Computed properties of LaPt2SbAs (P4/nmm)

LaPt2SbAs was modelled from LaPd2SbP (P4/nmm) by replacing P by As, then replacing Pd by Pt.

How was it computed?
We optimised the atoms and lattice with plane-wave r2SCAN in our DFT code, keeping the symmetry. For comparison we relaxed it with the hybrid HSE06 (our DFT code), PBEsol (our DFT code) and the machine-learned potential PET-OMat-S.

Computing times, on virtual CPUs of a shared AMD EPYC server
Method | k-points | One run
r2SCAN (our DFT code) | 7×7×3 | 68 s on 1 CPU
r2SCAN (VASP) | 7×7×3 | not given
PBEsol (our DFT code) | 7×7×3 | 50 s on 1 CPU
TASK (VASP) | 7×7×3 | not given
r2SCAN+SOC (our DFT code) | 7×7×3 | 1.7 min on 2 CPUs
HSE06 (our DFT code) | 7×7×3 | 2.2 min on 6 CPUs
HSE12s (our DFT code) | 7×7×3 | 2.2 min on 6 CPUs
PET-OMat-S | n/a | under 1 s on 1 CPU
One run is the wall time to compute the 10-atom cell from scratch, at fixed geometry with those k-points, plus any analysis of its bands, orbitals and charges, which differs between methods.

A machine-learned potential finds that this structure, once disturbed, distorts and gains at least 11 meV per atom. HSE06 tends to make a metal's bands too wide and its moments too large, so a GGA is often nearer to measurement. The density of states is a broadened average over interpolated bands, and can be 20% or more from the value at the Fermi level itself.

Where are the atoms?
The crystal is tetragonal, P4/nmm (No. 129, origin choice 1), with a = 4.616 Å, c = 10.031 Å. Its sites are As 2b (0, 0, 1/2); Pt 2a (0, 0, 0), 2c (0, 1/2, 0.3962); Sb 2c (0, 1/2, 0.1344); La 2c (1/2, 0, 0.2583).

What is known of its stability?
At 0 K, PBEsol finds it unstable, with imaginary vibration at the zone centre (down to 43i cm⁻¹).

What does the calculation predict?
Method | Formation energy (eV/atom) | Volume per atom (Å³) | Density of states at E_F (states/eV per atom) | Highest phonon at Γ (cm⁻¹)
r2SCAN | −1.042 | 21.38 | 0.30 | n/a
HSE06 | −1.136 | 21.11 | 0.24 | n/a
PBEsol | −0.952 | 20.88 | 0.30 | 225
PET-OMat-S | −0.931 | 21.73 | n/a | 204

It has no band gap in r2SCAN. It has none in HSE06 or HSE12s either.